Relaxed structures: Bi4AsO4Br

Biaxial strain was applied to Bi4AsO4Br in the (001) plane. Positive strain is tensile. Indices refer to the conventional cell of the ordered crystal (C2/m). The atoms and the rest of the lattice relaxed, so that the only stress is the imposed one.

Bi4AsO4Br (C2/m), -1% biaxial strain in the (001) plane, relaxed in PBE (VASP):
{"group": "C2/m", "cell": {"a": 12.804, "b": 3.893, "c": 8.202, "beta": 104.1}, "sites": [["As", "2c", 0, 0, 0.5], ["Bi", "4i", 0.1356, 0.5, 0.3679], ["Bi", "4i", 0.1603, 0.5, 0.8333], ["Br", "2a", 0, 0, 0], ["O", "4i", 0.2446, 0.5, 0.1176], ["O", "4i", 0.2494, 0.5, 0.6218]]}

Bi4AsO4Br (C2/m), -2% biaxial strain in the (001) plane, relaxed in PBE (VASP):
{"group": "C2/m", "cell": {"a": 12.675, "b": 3.853, "c": 8.264, "beta": 104.27}, "sites": [["As", "2c", 0, 0, 0.5], ["Bi", "4i", 0.1352, 0.5, 0.3668], ["Bi", "4i", 0.1596, 0.5, 0.8324], ["Br", "2a", 0, 0, 0], ["O", "4i", 0.243, 0.5, 0.1171], ["O", "4i", 0.2485, 0.5, 0.6211]]}

Bi4AsO4Br (C2/m), -3% biaxial strain in the (001) plane, relaxed in PBE (VASP):
{"group": "C2/m", "cell": {"a": 12.546, "b": 3.814, "c": 8.33, "beta": 104.32}, "sites": [["As", "2c", 0, 0, 0.5], ["Bi", "4i", 0.1346, 0.5, 0.3665], ["Bi", "4i", 0.1591, 0.5, 0.832], ["Br", "2a", 0, 0, 0], ["O", "4i", 0.2415, 0.5, 0.1164], ["O", "4i", 0.2475, 0.5, 0.6206]]}

Bi4AsO4Br (C2/m), -3% biaxial strain in the (001) plane, other dimensions held, relaxed in PBE (VASP):
{"group": "C2/m", "cell": {"a": 12.545, "b": 3.814, "c": 8.129, "beta": 103.59}, "sites": [["As", "2c", 0, 0, 0.5], ["Bi", "4i", 0.1351, 0.5, 0.3624], ["Bi", "4i", 0.1571, 0.5, 0.8311], ["Br", "2a", 0, 0, 0], ["O", "4i", 0.243, 0.5, 0.1186], ["O", "4i", 0.2478, 0.5, 0.6202]]}
